Computed properties of Fe2Co3Ga (P4/mmm)

The starting structure is that of CoFe (Pm-3m), with 1/3 of the Fe replaced by Ga in one ordered arrangement.

We optimised the atoms and lattice with plane-wave PBEsol in GPAW, keeping the symmetry. For comparison we relaxed it with the machine-learned potential PET-OMat-S.

Computing times, on virtual CPUs of a shared server
Method | k-points | One run
PBEsol (GPAW) | 12×12×4 | 2.5 min on 6 CPUs
PET-OMat-S | n/a | under 1 s on 1 CPU
One run is the wall time to compute the 6-atom cell from scratch, at fixed geometry with those k-points, plus any analysis of its bands, orbitals and charges, which differs between methods.

The density of states is a broadened average over interpolated bands, and can be 20% or more from the value at the Fermi level itself. The spins were started parallel, and another order may lie lower.

data_Fe2Co3Ga
_symmetry_space_group_name_H-M 'P4/mmm'
_symmetry_Int_Tables_number 123
_cell_length_a 2.837
_cell_length_b 2.837
_cell_length_c 8.429
_cell_angle_alpha 90
_cell_angle_beta 90
_cell_angle_gamma 90
loop_
_atom_site_label
_atom_site_fract_x
_atom_site_fract_y
_atom_site_fract_z
Fe1 0 0 0.3347
Co1 0.5 0.5 0.1743
Co2 0.5 0.5 0.5
Ga1 0 0 0

Property | PBEsol | PET-OMat-S
Formation energy (eV/atom) | −0.136 | −0.137
Spin moment per atom (μB) | 1.60 | n/a
Volume per atom (Å³) | 11.31 | 11.68
Bulk modulus (GPa) | 208 | 174
Density of states at E_F (states/eV per atom) | 0.50 | n/a
Shear modulus (GPa) | 98 | 79
Highest phonon at Γ (cm⁻¹) | 296 | 284

It has no band gap in PBEsol, and the states at the Fermi level are mainly Co d and Fe d.

At 0 K, PBEsol finds no imaginary vibration at the zone centre.